Crystal record: PtNiSe4 (C2/m)

PtNiSe4 was derived from PtNiS4 (C2/m) by replacing S by Se.

Structure relaxed by r2SCAN+D3(BJ) in our DFT code. Relaxed separately: rVV10 (our DFT code) and LDA (VASP).

Computing times, on virtual CPUs of a shared AMD EPYC server
Method | k-points | One run
r2SCAN+D3(BJ) (our DFT code) | 10×7×10 | 1.9 min on 1 CPU
rVV10 (our DFT code) | 10×7×10 | 80 s on 1 CPU
LDA (VASP) | 10×7×10 | not given
revTPSS (VASP) | 10×7×10 | not given
SCAN+rVV10 (VASP) | 10×7×10 | not given
HISS+SOC (our DFT code) | 6×4×6 | 7.1 min on 8 CPUs
HSE06+D3(BJ) (VASP) | 6×4×6 | not given
PBEsol+DMFT (w2dynamics) | 10×10×10 | not given
One run is the wall time to compute the 6-atom cell from scratch, at fixed geometry with those k-points, plus any analysis of its bands, orbitals and charges, which differs between methods. DMFT's k-points and times are for primitive cells, which can have fewer atoms, and one run covers its bands and all the iterations of its loop.

The properties listed below are for a state with no moment on Ni. The density of states is a broadened average over interpolated bands, and can be 20% or more from the value at the Fermi level itself.

The crystal is monoclinic (C2/m). Its primitive cell in POSCAR format:
PtNiSe4
1.0
0 3.6555 0
-2.7192 0 5.6881
5.887 -1.8278 -0.6456
Se Ni Pt
4 1 1
Direct
0.1256 0.4461 0.2512
0.8744 0.5539 0.7488
0.3759 0.0324 0.7517
0.6241 0.9676 0.2483
0 0 0
0.5 0.5 0

At 0 K, r2SCAN+D3(BJ) finds no imaginary vibration at the zone centre.

Property | r2SCAN+D3(BJ) | rVV10 | LDA
Formation energy (eV/atom) | −0.376 | −0.293 | n/a
Volume per atom (Å³) | 19.33 | 20.42 | 18.14
Bulk modulus (GPa) | n/a | 59 | n/a
Density of states at E_F (states/eV per atom) | 0.36 | 0.43 | 0.43
Shear modulus (GPa) | n/a | 28 | n/a
Highest phonon at Γ (cm⁻¹) | 270 | 240 | n/a

It has no band gap in r2SCAN+D3(BJ), and the states at the Fermi level are mainly Se p and Ni d. Dynamical mean-field theory (PBEsol+DMFT in w2dynamics; U = 8.9 eV and J = 0.93 eV on Ni d; a static U of 3 eV on Se p) describes the paramagnet at 600 K. Such results depend on U and J, and some true Mott insulators stay metals. The paramagnet is a Fermi liquid. It has a mass enhancement of 1.1 and no large unscreened d moment.